KLi2CrO3 (Pnma)

The starting structure is that of KNa2GaO3 (Pnma), with Ga replaced by Cr, and Na replaced by Li.

VASP relaxed the atoms and the lattice in PBE+U, with PBE PAW potentials (Li_sv, O, K_sv, Cr_pv), a 520 eV cutoff, Gaussian smearing of 0.05 eV, U = 3.7 eV on Cr d and 4×4×3 k-points along the computed cell's own vectors. r2SCAN was run once at that geometry, with no U, from the same starting spins. Its potential for Cr has the 3p shell in the core. The spins are collinear and spin–orbit coupling is left out, so no moment has an orbital part. An atom's moment is the part within a sphere round it, so the atoms' moments needn't add up to the cell's. In a test, such moments on V to Ni lay typically 0.2 to 0.4 μB from measured ordered moments. In a test, a search of spin orders like the one below ended with antiparallel spins for three in four known antiferromagnets, and with parallel ones for seven in eight ferromagnets.

Computing times, on virtual CPUs of a shared Intel Xeon server
Method | k-points | Work | Runs | Total CPU time
PBE+U (VASP) | 4×4×3 | 1 cell of 28 atoms, relaxed | 6 | 2.8 h
r2SCAN (VASP) | 4×4×3 | 1 cell of 28 atoms, fixed geometry | 1 | 69 min
A total includes any relaxation, mostly from another method's geometry, and further runs for band edges, spin states, other properties or references, whose cells and meshes can differ.

A machine-learned potential finds that the relaxed structure, once disturbed, distorts and gains about 42 meV per atom or more. The relaxed crystal lies within 0.1 Å of the higher symmetry Cmcm. In a test of crystals so near a higher symmetry, about one in twenty had stopped over 1 meV per atom short of its minimum. The PBE+U formation energy is against the pure elements, each relaxed by the same method but with no U on Cr. It includes the fitted corrections of Wang et al. (2021) that the Materials Project uses: −0.687 eV for each O and −1.999 eV for each Cr. In a test on known compounds, such values lay typically 0.05 eV per atom from measured enthalpies, and over 0.18 in one case of ten. It doesn't show whether the crystal is stable against other compounds.

The crystal is orthorhombic, Pnma (No. 62), with a = 6.581 Å, b = 6.191 Å, c = 8.731 Å. These and the sites are of the conventional cell, and the computed one has 28 atoms.

Element | Site | Position | Spin moment in PBE+U (μB) | Spin moment in r2SCAN (μB)
Li | 8d | 0.4970, 0.0025, 0.2684 | 0.00 | 0.00
O | 4c | 0.1545, 1/4, 0.6805 | −0.04 | 0.00
O | 4a | 0, 0, 0 | −0.08 | −0.04
O | 4c | 0.1576, 1/4, 0.3203 | −0.04 | 0.00
K | 4c | 0.1816, 3/4, 0.4983 | 0.01 | 0.01
Cr | 4c | 0.1907, 3/4, 0.0014 | 3.03 | 2.88

Net spin moment of the 28-atom cell: PBE+U gives 12.00 μB, r2SCAN gives 12.00 μB
Formation energy: PBE+U gives −1.915 eV/atom
Volume: PBE+U gives 12.70 Å³ per atom

In PBE+U the state given has parallel spins, and a gap at the computed k-points. Its spins started with sizes of 4 μB on Cr. The crystal was first relaxed from a start with parallel spins, and two other patterns of signs were then tried at that geometry. The first state is the one given. The nearest other had antiparallel spins that cancel, and lay 2 meV per atom of Cr above it. So small a difference leaves the true order open. The relaxation kept the symmetry of the atoms and their starting spins. Any distortions of under 0.02 Å were then averaged out.